Relaxed structures from a DFT study of interstitial Mg in CeO2 (Fm-3m)

They can include metastable forms and reference structures, such as a clean host or a free molecule. Learned potentials proposed many of the starting structures, and made any amorphous part.

A periodic cell (Ce20MgO40, charge +2), relaxed in r2SCAN:
61
Lattice="-2.7188 5.4377 8.1565 8.1565 5.4377 2.7188 -8.1565 5.4377 -2.7188" pbc="T T T"
O -4.091 4.085 -1.359
O -6.79 6.787 -1.389
Ce -2.725 2.717 -0.018
Ce -5.447 5.46 0.007
Ce -2.723 8.156 -0.02
O -4.072 4.083 1.346
O -1.355 4.087 1.322
O 1.364 4.085 1.326
O -4.061 6.788 1.349
O -1.357 6.794 1.329
O 1.346 6.788 1.348
O -4.057 9.522 1.35
O -1.355 9.518 1.33
O 4.065 6.79 1.364
O -6.845 6.852 1.401
O 1.349 9.521 1.351
Ce 0.009 2.717 2.54
Ce -2.694 5.413 2.705
Ce 2.709 5.412 2.727
Mg -8.159 8.157 2.687
Ce -5.285 8.156 2.71
Ce -0.022 8.156 2.678
Ce -2.693 10.899 2.706
O 6.802 6.788 4.037
O -9.483 9.469 4.01
O -6.86 9.46 4.014
O -1.304 4.022 4.107
O 1.319 4.03 4.112
O -4.067 6.788 4.067
O -1.366 6.802 4.051
O 1.364 6.806 4.055
O 4.085 6.791 4.068
O -4.071 9.525 4.07
O -1.367 9.505 4.052
O 1.365 9.51 4.055
O -4.094 12.226 4.051
O -1.311 12.281 4.099
Ce -0.003 5.588 5.419
Ce -2.746 8.156 5.44
Ce 2.738 8.155 5.397
Ce -0.003 10.724 5.419
Ce -5.469 10.851 5.414
Ce -2.877 13.594 5.409
O -1.317 12.29 6.72
O 1.306 12.279 6.742
O -4.094 6.793 6.771
O -1.37 6.807 6.781
O 1.361 6.802 6.786
O -4.093 9.519 6.773
O -1.371 9.51 6.781
O 1.361 9.504 6.785
O 4.066 9.525 6.767
O -6.806 12.229 6.788
O -4.101 12.226 6.77
Ce -2.717 10.898 8.11
Ce 2.687 10.9 8.132
Ce 0.018 8.156 8.159
Ce -0.011 13.593 8.288
O 1.348 9.519 9.508
O 4.052 9.521 9.487
Ce 5.44 10.85 10.827

A periodic cell (Ce39MgO78, charge +2), relaxed in r2SCAN:
118
Lattice="-8.1565 5.4377 8.1565 -8.1565 -8.1565 5.4377 8.1565 5.4377 8.1565" pbc="T T T"
O -1.365 -1.353 1.368
Ce -2.717 0.003 2.72
O -4.073 -4.078 4.078
O -4.07 -1.368 4.075
O -1.362 -1.359 4.083
O -4.134 1.418 4.136
O -1.348 1.352 4.07
O 1.362 1.361 4.075
Ce -5.437 -5.418 5.445
Ce -2.703 -2.732 5.444
Ce -5.437 -0.152 5.439
Ce 0.017 -0.018 5.442
Mg -5.436 2.719 5.431
Ce -2.565 2.719 5.438
Ce 2.72 2.719 5.438
O -6.74 1.416 6.74
O -4.128 1.409 6.748
O -6.748 4.027 6.747
O -4.134 4.021 6.74
O -6.796 -6.797 6.791
O -6.796 -4.08 6.799
O -4.078 -4.082 6.8
O -6.805 -1.369 6.808
O -4.069 -1.372 6.807
O -1.354 -1.367 6.805
O -1.345 1.351 6.804
O 1.363 1.357 6.796
O -1.349 4.085 6.807
O 1.362 4.077 6.799
O 4.075 4.077 6.8
Ce -8.14 -5.442 8.139
Ce 2.719 5.415 8.141
Ce -5.437 -2.734 8.18
Ce -8.157 0.001 8.154
Ce -2.718 0.002 8.154
Ce 0.017 2.723 8.175
Ce -8.156 5.434 8.155
Ce -2.718 5.434 8.156
Ce -5.437 2.719 8.306
O -9.501 -4.07 9.509
O -6.794 -4.076 9.518
O -4.078 -4.076 9.517
O -9.51 -1.353 9.51
O -6.795 -1.353 9.516
O -4.08 -1.352 9.517
O -1.364 -1.352 9.509
O -9.511 1.364 9.515
O -6.805 1.356 9.525
O -4.07 1.357 9.526
O -1.363 1.365 9.516
O 1.361 1.362 9.514
O -6.804 4.088 9.527
O -4.07 4.089 9.526
O -1.353 4.085 9.523
O 1.362 4.078 9.524
O 4.079 4.078 9.522
Ce -8.139 -2.701 10.871
Ce -2.734 -2.701 10.871
Ce -10.86 0.013 10.869
Ce -5.437 -0.007 10.895
Ce -0.014 0.014 10.87
Ce -8.17 2.725 10.889
Ce -2.704 2.725 10.888
Ce 2.72 2.699 10.868
Ce 0.001 5.441 10.877
Ce -5.437 5.46 10.89
O -12.226 -1.351 12.239
O -9.518 -1.36 12.229
O -6.797 -1.362 12.232
O -4.077 -1.361 12.233
O -1.356 -1.36 12.23
O -9.516 1.359 12.236
O -6.8 1.359 12.234
O -4.074 1.359 12.235
O -1.358 1.36 12.234
O 1.356 1.36 12.235
O -6.797 4.08 12.238
O -4.077 4.08 12.236
O -1.356 4.079 12.241
O 1.353 4.068 12.232
O -4.081 6.798 12.232
O -1.371 6.791 12.226
O 1.411 6.849 12.286
Ce -8.171 -0.006 13.58
Ce -2.703 -0.006 13.581
Ce -5.437 2.727 13.574
Ce -0.014 2.706 13.6
Ce -2.734 5.42 13.598
Ce -0.152 8.157 13.595
O -12.235 -1.36 14.946
O -9.521 -1.366 14.947
O -6.804 -1.369 14.941
O -4.069 -1.37 14.945
O -1.353 -1.366 14.946
O -6.805 1.363 14.944
O -4.07 1.363 14.942
O -9.511 1.354 14.954
O -1.363 1.354 14.955
O -6.794 4.072 14.953
O -4.08 4.072 14.954
O -1.364 4.072 14.96
O -4.079 6.795 14.951
O -1.37 6.788 14.961
O -1.372 9.523 14.962
Ce -5.437 0 16.159
Ce -10.891 -0.004 16.295
Ce -8.156 2.718 16.316
Ce -2.718 2.717 16.317
Ce -5.437 5.453 16.29
Ce -2.734 8.161 16.331
O -6.738 1.302 17.729
O -4.127 1.309 17.724
O -9.526 1.368 17.666
O -6.806 4.088 17.663
O -4.07 4.09 17.663
O -4.078 6.8 17.67
Ce -5.437 2.871 19.032
O -6.803 4.089 20.394

A periodic cell (Ce20MgO40, charge +2), relaxed in HSE06:
61
Lattice="-2.7188 5.4377 8.1565 8.1565 5.4377 2.7188 -8.1565 5.4377 -2.7188" pbc="T T T"
O -4.092 4.084 -1.36
O -6.792 6.789 -1.384
Ce -2.722 2.717 -0.021
Ce -5.446 5.461 0.011
Ce -2.723 8.157 -0.019
O -4.069 4.081 1.346
O -1.352 4.083 1.322
O 1.362 4.082 1.331
O -1.356 6.792 1.328
O 1.346 6.788 1.347
O -1.353 9.52 1.328
O -4.063 6.79 1.352
O 4.063 6.792 1.363
O -6.847 6.854 1.401
O -4.059 9.519 1.353
O 1.349 9.52 1.35
Ce 0.007 2.717 2.539
Ce -2.692 5.411 2.706
Ce 2.709 5.41 2.732
Mg -8.159 8.156 2.692
Ce -5.285 8.156 2.711
Ce -0.025 8.156 2.673
Ce -2.69 10.903 2.707
O -1.364 6.8 4.05
O 6.806 6.792 4.036
O -9.484 9.47 4.009
O -6.861 9.458 4.014
O -1.301 4.02 4.106
O 1.318 4.03 4.111
O -4.071 6.792 4.065
O 1.365 6.806 4.057
O 4.087 6.793 4.068
O -4.075 9.522 4.068
O -1.364 9.506 4.051
O 1.365 9.512 4.058
O -4.091 12.229 4.053
O -1.31 12.282 4.097
Ce -0.003 5.593 5.418
Ce -2.748 8.156 5.441
Ce 2.742 8.155 5.396
Ce -0.003 10.719 5.418
Ce -5.471 10.849 5.413
Ce -2.879 13.594 5.408
O -1.317 12.29 6.718
O 1.305 12.279 6.742
O -4.093 6.791 6.767
O -1.37 6.806 6.779
O 1.358 6.8 6.787
O -4.093 9.519 6.77
O -1.371 9.512 6.78
O 1.358 9.505 6.786
O 4.068 9.522 6.769
O -6.807 12.23 6.79
O -4.1 12.227 6.767
Ce -2.717 10.9 8.107
Ce 2.683 10.902 8.131
Ce 0.02 8.156 8.165
Ce -0.014 13.593 8.291
O 1.346 9.52 9.51
O 4.053 9.52 9.485
Ce 5.441 10.848 10.824

A periodic cell (Ce20MgO40, charge +1, net moment 1 μB), relaxed in HSE06:
61
Lattice="-2.7188 5.4377 8.1565 8.1565 5.4377 2.7188 -8.1565 5.4377 -2.7188" pbc="T T T"
O -6.739 6.738 -1.433
O -4.09 4.092 -1.35
Ce -2.725 2.718 -0.017
Ce -5.448 5.463 0.011
Ce -2.709 8.157 -0.019
O -1.407 4.132 1.272
O 1.414 4.134 1.282
O -4.049 6.791 1.341
O -1.348 6.806 1.325
O -4.044 9.519 1.342
O -1.345 9.508 1.325
O -4.098 4.08 1.355
O 1.346 6.801 1.359
O 4.066 6.787 1.375
O 1.35 9.509 1.364
O -6.808 6.824 1.461
Ce 0.008 2.718 2.544
Ce -2.691 5.411 2.695
Ce 2.707 5.41 2.732
Mg -8.158 8.157 2.69
Ce -5.282 8.157 2.707
Ce -0.029 8.156 2.672
Ce -2.689 10.903 2.697
O 6.75 6.746 3.986
O -1.37 6.803 4.041
O -9.476 9.471 4.041
O -6.862 9.456 4.044
O -1.37 9.501 4.042
O -4.073 6.787 4.053
O 1.352 6.813 4.059
O 4.058 6.795 4.078
O -4.079 9.53 4.057
O 1.353 9.508 4.059
O -4.103 12.234 4.052
O -1.346 12.244 4.147
O -1.335 4.054 4.161
O 1.359 4.064 4.169
Ce -0.009 5.594 5.418
Ce -2.752 8.157 5.429
Ce 2.733 8.157 5.394
Ce -0.008 10.719 5.417
Ce -5.468 10.849 5.417
Ce -2.874 13.595 5.407
O -4.094 6.797 6.742
O -4.094 9.515 6.745
O -1.307 12.295 6.745
O -1.378 6.812 6.758
O 1.354 6.798 6.792
O -1.38 9.511 6.759
O 1.354 9.507 6.791
O 4.058 9.52 6.768
O -6.782 12.238 6.79
O -4.087 12.225 6.765
O 1.307 12.281 6.776
Ce -2.716 10.9 8.112
Ce 2.686 10.905 8.134
Ce 0.021 8.156 8.163
Ce -0.014 13.594 8.303
O 1.37 9.514 9.509
O 4.064 9.523 9.481
Ce 5.442 10.849 10.828

A periodic cell (Ce20MgO40, charge +2), relaxed in DD-RSH-CAM:
61
Lattice="-2.7188 5.4377 8.1565 8.1565 5.4377 2.7188 -8.1565 5.4377 -2.7188" pbc="T T T"
O -4.095 4.084 -1.359
O -6.792 6.79 -1.384
Ce -2.722 2.717 -0.021
Ce -5.447 5.463 0.013
Ce -2.723 8.157 -0.019
O -4.069 4.08 1.345
O -1.349 4.083 1.322
O 1.362 4.08 1.331
O -1.356 6.793 1.328
O 1.347 6.789 1.347
O -1.353 9.52 1.328
O 1.35 9.519 1.349
O -4.063 6.79 1.355
O 4.061 6.793 1.363
O -6.848 6.856 1.402
O -4.059 9.519 1.355
Ce 0.009 2.717 2.536
Ce -2.69 5.409 2.707
Ce 2.708 5.408 2.734
Mg -8.159 8.156 2.691
Ce -5.282 8.156 2.712
Ce -0.027 8.156 2.671
Ce -2.688 10.905 2.708
O 6.808 6.793 4.036
O -9.484 9.469 4.007
O -6.863 9.457 4.013
O -1.299 4.018 4.107
O 1.317 4.029 4.112
O -4.072 6.794 4.065
O -1.363 6.799 4.051
O 1.364 6.806 4.058
O 4.088 6.792 4.068
O -4.076 9.521 4.068
O -1.363 9.506 4.052
O 1.364 9.512 4.059
O -4.091 12.231 4.053
O -1.308 12.283 4.098
Ce -0.003 5.598 5.418
Ce -2.75 8.156 5.444
Ce 2.745 8.155 5.393
Ce -0.003 10.714 5.418
Ce -5.473 10.847 5.412
Ce -2.882 13.594 5.406
O -1.317 12.292 6.716
O 1.303 12.28 6.742
O -4.094 6.791 6.768
O -1.368 6.806 6.778
O 1.357 6.8 6.787
O -4.093 9.519 6.77
O -1.37 9.512 6.779
O 1.356 9.505 6.785
O 4.069 9.521 6.77
O -6.807 12.23 6.79
O -4.1 12.227 6.765
Ce -2.715 10.901 8.105
Ce 2.681 10.904 8.13
Ce 0.023 8.156 8.167
Ce -0.016 13.592 8.294
O 1.346 9.52 9.51
O 4.052 9.519 9.483
Ce 5.443 10.845 10.822

A periodic cell (Ce20MgO40, charge +1, net moment 1 μB), relaxed in DD-RSH-CAM:
61
Lattice="-2.7188 5.4377 8.1565 8.1565 5.4377 2.7188 -8.1565 5.4377 -2.7188" pbc="T T T"
O -6.724 6.721 -1.442
O -4.091 4.09 -1.348
Ce -2.72 2.717 -0.023
Ce -5.447 5.458 0.012
Ce -2.71 8.158 -0.017
O 1.43 4.148 1.272
O -1.414 4.152 1.265
O -4.054 6.791 1.345
O -1.348 6.812 1.327
O -4.049 9.516 1.345
O -1.344 9.505 1.327
O -4.092 4.072 1.354
O 1.344 6.802 1.361
O 4.065 6.792 1.377
O 1.349 9.505 1.368
O -6.812 6.819 1.464
Ce 0.006 2.718 2.528
Ce -2.693 5.416 2.696
Ce 2.707 5.415 2.734
Mg -8.157 8.157 2.678
Ce -5.287 8.157 2.709
Ce -0.029 8.156 2.671
Ce -2.69 10.901 2.699
O 6.741 6.73 3.979
O -1.369 6.799 4.038
O -9.478 9.473 4.045
O -6.86 9.454 4.045
O -1.368 9.501 4.04
O -4.105 12.235 4.049
O -4.073 6.795 4.054
O 1.352 6.813 4.064
O 4.064 6.799 4.079
O -4.079 9.525 4.058
O 1.354 9.511 4.064
O -1.341 4.056 4.17
O 1.357 4.074 4.168
O -1.354 12.238 4.154
Ce -0.011 5.597 5.418
Ce -2.75 8.156 5.435
Ce 2.735 8.156 5.391
Ce -0.01 10.717 5.418
Ce -5.472 10.845 5.416
Ce -2.881 13.595 5.401
O -4.093 6.796 6.741
O -4.092 9.512 6.745
O -1.306 12.3 6.746
O -1.378 6.815 6.758
O 1.35 6.796 6.793
O -1.381 9.512 6.759
O 1.35 9.505 6.791
O 4.056 9.523 6.764
O -6.777 12.238 6.793
O -4.087 12.225 6.765
O 1.311 12.277 6.781
Ce -2.711 10.907 8.11
Ce 2.681 10.908 8.133
Ce 0.029 8.157 8.172
Ce -0.019 13.594 8.297
O 1.375 9.517 9.513
O 4.064 9.518 9.483
Ce 5.447 10.841 10.826
